Computed properties of Ga2Al3As4P (R3m)

This crystal was modelled from Ga2Al3As4Sb (R3m; itself made from AlAs by substitution) by replacing Sb by P.

Method
The geometry is from PBE (VASP, 450 eV cutoff) under symmetry constraints. Values from the machine-learned potential SevenNet-0 follow a separate relaxation.

Computing times, on virtual CPUs of a shared server
Method | k-points | One run
PBE (VASP) | 8×8×8 | 3.2 min on 6 CPUs
SevenNet-0 | n/a | under 1 s on 1 CPU
One run is the wall time to compute the 10-atom cell from scratch, at fixed geometry with those k-points, plus any analysis of its bands, orbitals and charges, which differs between methods.

The formation energy's elemental references include orthorhombic P.

Structure
data_Ga2Al3As4P
_symmetry_space_group_name_H-M 'R3m'
_symmetry_Int_Tables_number 160
_cell_length_a 4.025
_cell_length_b 4.025
_cell_length_c 49.284
_cell_angle_alpha 90
_cell_angle_beta 90
_cell_angle_gamma 120
loop_
_atom_site_label
_atom_site_fract_x
_atom_site_fract_y
_atom_site_fract_z
Al1 0 0 0.5999
Al2 0 0 0.1992
Al3 0 0 0.4015
Ga1 0 0 0.0009
Ga2 0 0 0.7985
As1 0 0 0.6502
As2 0 0 0.2496
As3 0 0 0.849
As4 0 0 0.0513
P1 0 0 0.4499

Stability
At 0 K, SevenNet-0 finds no imaginary vibration in a supercell of 40 atoms.

Properties
Property | PBE | SevenNet-0
Band gap (eV) | 0.88 | n/a
Formation energy (eV/atom) | −0.442 | −0.458
Volume per atom (Å³) | 23.05 | 23.05
Bulk modulus (GPa) | n/a | 67
Harmonic-mean electron mass (m_e) | 0.088 | n/a
Harmonic-mean hole mass (m_e) | 0.18 | n/a

In PBE the gap is direct; the valence edge is mainly As p; the conduction edge is mainly Ga s and P s.